Relaxed structures: HfZrS4

Sheets with different numbers of (100) layers were taken from layered HfZrS4, stacked as in the bulk. Indices refer to the conventional cell of the ordered crystal (C2/m). On the hexagonal axes of the simpler crystal in which Zr and Hf aren't told apart, (100) is of the type {0001}. Each sheet stands free in vacuum, and its atoms and in-plane lattice relaxed.

HfZrS4 (C2/m), relaxed in r2SCAN+D3(BJ) (VASP):
{"group": "C2/m", "cell": {"a": 13.295, "b": 3.645, "c": 12.625, "beta": 118.34}, "sites": [["Hf", "4i", 0.2498, 0, 0.624], ["S", "4i", 0.1263, 0, 0.8967], ["S", "4i", 0.127, 0.5, 0.1494], ["S", "4i", 0.1274, 0.5, 0.6445], ["S", "4i", 0.128, 0, 0.3972], ["Zr", "4i", 0.2497, 0.5, 0.874]]}

HfZrS4 (C2/m), relaxed in optB88-vdW (CP2K):
{"group": "C2/m", "cell": {"a": 13.193, "b": 3.642, "c": 12.611, "beta": 118.55}, "sites": [["Hf", "4i", 0.2488, 0, 0.624], ["S", "4i", 0.1236, 0, 0.8958], ["S", "4i", 0.1241, 0.5, 0.643], ["S", "4i", 0.1255, 0.5, 0.1485], ["S", "4i", 0.1261, 0, 0.3958], ["Zr", "4i", 0.249, 0.5, 0.874]]}

A sheet of HfZrS4 (C2/m), 1 layer, relaxed in optB88-vdW (CP2K):
12
Lattice="3.6446 0 0 0 12.61 0 0 0 15.9299" pbc="T T F"
S 1.822 1.082 6.524
S 0 4.199 6.526
S 1.822 7.319 6.508
S 0 10.52 6.5
Zr 1.822 9.448 7.947
Zr 0 0.011 7.983
Hf 1.822 3.162 7.97
Hf 0 6.297 7.96
S 0 2.14 9.422
S 1.822 5.26 9.404
S 0 8.377 9.406
S 1.822 11.549 9.429

A sheet of HfZrS4 (C2/m), 2 layers, relaxed in optB88-vdW (CP2K):
24
Lattice="3.644 0 0 0 12.6078 0 0 0 21.6649" pbc="T T F"
S 1.822 1.089 6.476
S 0 4.201 6.495
S 1.822 7.316 6.476
S 0 10.513 6.456
Zr 0 0.011 7.93
Hf 1.822 3.16 7.938
Hf 0 6.298 7.93
Zr 1.822 9.449 7.91
S 0 2.129 9.382
S 1.822 5.258 9.374
S 0 8.383 9.372
S 1.822 11.552 9.381
S 1.822 1.049 12.291
S 0 4.178 12.283
S 1.822 7.362 12.283
S 0 10.532 12.293
Hf 0 0.009 13.734
Hf 1.822 3.147 13.727
Zr 0 6.296 13.735
Zr 1.822 9.466 13.755
S 0 2.106 15.17
S 1.822 5.218 15.189
S 0 8.401 15.209
S 1.822 11.599 15.189
